Relaxed structures: Ni3Cu3Al2

The amount of Sn in Ni3Cu3Al2 was varied, by putting it in place of one Al atom (next to 6 Al and 6 Cu) in cells of 32 and 16 atoms. In each cell the atoms and the lattice relaxed.

Sn substituting for Al (next to 6 Al and 6 Cu) in Ni3Cu3Al2 (P3m1), 12.5% Sn, spin-polarized, relaxed in r2SCAN (VASP):
{"group": "P3m1", "cell": {"a": 5.276, "c": 16.169}, "sites": [["Al", "1b", "1/3", "2/3", 0.0097], ["Al", "3d", 0.333, 0.1665, 0.0099], ["Al", "3d", 0.5001, 0.0002, 0.6223], ["Cu", "1b", "1/3", "2/3", 0.4928], ["Cu", "1b", "1/3", "2/3", 0.7519], ["Cu", "1c", "2/3", "1/3", 0.8831], ["Cu", "3d", 0.1671, 0.3341, 0.881], ["Cu", "3d", 0.3431, 0.1715, 0.7565], ["Cu", "3d", 0.3433, 0.1716, 0.4883], ["Ni", "1a", 0, 0, 0.1279], ["Ni", "1b", "1/3", "2/3", 0.2487], ["Ni", "1c", "2/3", "1/3", 0.3638], ["Ni", "3d", 0.0001, 0.5001, 0.1279], ["Ni", "3d", 0.1673, 0.3347, 0.3655], ["Ni", "3d", 0.3321, 0.1661, 0.2486], ["Sn", "1a", 0, 0, 0.6221]]}

Sn substituting for Al (next to 6 Al and 6 Cu) in Ni3Cu3Al2 (P3m1), 12.5% Sn, spin-polarized, relaxed in PBEsol (VASP):
{"group": "P3m1", "cell": {"a": 5.26, "c": 16.112}, "sites": [["Al", "1b", "1/3", "2/3", 0.01], ["Al", "3d", 0.333, 0.1665, 0.0102], ["Al", "3d", 0.5001, 0.0002, 0.6219], ["Cu", "1b", "1/3", "2/3", 0.4918], ["Cu", "1b", "1/3", "2/3", 0.752], ["Cu", "1c", "2/3", "1/3", 0.883], ["Cu", "3d", 0.1671, 0.3341, 0.8809], ["Cu", "3d", 0.3425, 0.1713, 0.7563], ["Cu", "3d", 0.3428, 0.1714, 0.4876], ["Ni", "1a", 0, 0, 0.1284], ["Ni", "1b", "1/3", "2/3", 0.2488], ["Ni", "1c", "2/3", "1/3", 0.3642], ["Ni", "3d", 0.0002, 0.5001, 0.1285], ["Ni", "3d", 0.1675, 0.3349, 0.3659], ["Ni", "3d", 0.3321, 0.166, 0.2487], ["Sn", "1a", 0, 0, 0.6217]]}

Sn substituting for Al (next to 6 Al and 6 Cu) in Ni3Cu3Al2 (P3m1), 25% Sn, spin-polarized, relaxed in r2SCAN (VASP):
16
Lattice="2.688 0 0 -1.344 2.3279 0 0 0 32.3468" pbc="T T T"
Ni 0 1.552 1.876
Ni 0 0 3.799
Ni 1.344 0.776 5.645
Cu 0 0 7.606
Sn 0 1.552 10.06
Cu 0 0 12.523
Cu 1.344 0.776 14.513
Al 0 0 16.561
Ni 0 1.552 18.45
Ni 0 0 20.372
Ni 1.344 0.776 22.225
Cu 0 0 24.21
Al 0 1.552 26.237
Cu 0 0 28.26
Cu 1.344 0.776 30.278
Al 0 0 32.332

Sn substituting for Al (next to 6 Al and 6 Cu) in Ni3Cu3Al2 (P3m1), 25% Sn, spin-polarized, relaxed in PBEsol (VASP):
16
Lattice="2.6779 0 0 -1.3389 2.3191 0 0 0 32.2311" pbc="T T T"
Ni 0 1.546 1.883
Ni 0 0 3.793
Ni 1.339 0.773 5.641
Cu 0 0 7.585
Sn 0 1.546 10.021
Cu 0 0 12.468
Cu 1.339 0.773 14.452
Al 0 0 16.497
Ni 0 1.546 18.385
Ni 0 0 20.295
Ni 1.339 0.773 22.146
Cu 0 0 24.108
Al 0 1.546 26.136
Cu 0 0 28.162
Cu 1.339 0.773 30.171
Al 0 0 32.223
